Relaxed structures: InAl5N5As

One point defect at a time was put into InAl5N5As: N vacancy (site 2 of 5); Al vacancy (site 4 of 5). The perfect cell has 36 atoms. Its lattice was held, and the atoms relaxed.

A neutral N vacancy (site 2 of 5) in InAl5N5As (P3m1), 36-atom cell, relaxed in r2SCAN:
{"group": "P31m", "cell": {"a": 5.666, "c": 16.569}, "sites": [["Al", "1a", 0, 0, 0.0081], ["Al", "1a", 0, 0, 0.2918], ["Al", "2b", "1/3", "2/3", 0.0013], ["Al", "2b", "1/3", "2/3", 0.2914], ["Al", "3c", 0, 0.3311, 0.8569], ["Al", "3c", 0, 0.334, 0.5222], ["Al", "3c", 0, 0.3433, 0.1454], ["As", "1a", 0, 0, 0.4408], ["As", "2b", "1/3", "2/3", 0.44], ["In", "1a", 0, 0, 0.6898], ["In", "2b", "1/3", "2/3", 0.6908], ["N", "1a", 0, 0, 0.8253], ["N", "2b", "1/3", "2/3", 0.1163], ["N", "2b", "1/3", "2/3", 0.8276], ["N", "3c", 0, 0.3317, 0.9728], ["N", "3c", 0, 0.3319, 0.2609], ["N", "3c", 0, 0.334, 0.6327]]}

A neutral N vacancy (site 2 of 5) in InAl5N5As (P3m1), 36-atom cell, relaxed in PBEsol:
{"group": "P31m", "cell": {"a": 5.665, "c": 16.57}, "sites": [["Al", "1a", 0, 0, 0.709], ["Al", "1a", 0, 0, 0.9923], ["Al", "2b", "1/3", "2/3", 0.7111], ["Al", "2b", "1/3", "2/3", 0.9989], ["Al", "3c", 0, 0.6604, 0.8559], ["Al", "3c", 0, 0.6645, 0.4763], ["Al", "3c", 0, 0.669, 0.1431], ["As", "1a", 0, 0, 0.5593], ["As", "2b", "1/3", "2/3", 0.5614], ["In", "1a", 0, 0, 0.3092], ["In", "2b", "1/3", "2/3", 0.3078], ["N", "1a", 0, 0, 0.1745], ["N", "2b", "1/3", "2/3", 0.1718], ["N", "2b", "1/3", "2/3", 0.8837], ["N", "3c", 0, 0.6656, 0.3654], ["N", "3c", 0, 0.6687, 0.027], ["N", "3c", 0, 0.6691, 0.7399]]}

A neutral Al vacancy (site 4 of 5) in InAl5N5As (P3m1), 36-atom cell, relaxed in r2SCAN:
{"group": "P31m", "cell": {"a": 5.666, "c": 16.569}, "sites": [["Al", "1a", 0, 0, 0.1103], ["Al", "1a", 0, 0, 0.5463], ["Al", "2b", "1/3", "2/3", 0.1119], ["Al", "2b", "1/3", "2/3", 0.5557], ["Al", "2b", "1/3", "2/3", 0.8663], ["Al", "3c", 0, 0.6664, 0.2333], ["Al", "3c", 0, 0.6778, 0.9827], ["As", "3c", 0, 0.6442, 0.457], ["In", "3c", 0, 0.6758, 0.7211], ["N", "1a", 0, 0, 0.2373], ["N", "1a", 0, 0, 0.6562], ["N", "1a", 0, 0, 0.9906], ["N", "2b", "1/3", "2/3", 0.2386], ["N", "2b", "1/3", "2/3", 0.6638], ["N", "2b", "1/3", "2/3", 0.9816], ["N", "3c", 0, 0.6247, 0.8452], ["N", "3c", 0, 0.6625, 0.1096]]}

A neutral Al vacancy (site 4 of 5) in InAl5N5As (P3m1), 36-atom cell, relaxed in PBEsol:
{"group": "P31m", "cell": {"a": 5.665, "c": 16.57}, "sites": [["Al", "1a", 0, 0, 0.4551], ["Al", "1a", 0, 0, 0.8894], ["Al", "2b", "1/3", "2/3", 0.1344], ["Al", "2b", "1/3", "2/3", 0.4441], ["Al", "2b", "1/3", "2/3", 0.8879], ["Al", "3c", 0, 0.3221, 0.018], ["Al", "3c", 0, 0.3337, 0.7657], ["As", "3c", 0, 0.359, 0.5447], ["In", "3c", 0, 0.3232, 0.279], ["N", "1a", 0, 0, 0.0092], ["N", "1a", 0, 0, 0.3444], ["N", "1a", 0, 0, 0.7617], ["N", "2b", "1/3", "2/3", 0.0185], ["N", "2b", "1/3", "2/3", 0.3354], ["N", "2b", "1/3", "2/3", 0.7602], ["N", "3c", 0, 0.3375, 0.8899], ["N", "3c", 0, 0.3711, 0.1547]]}
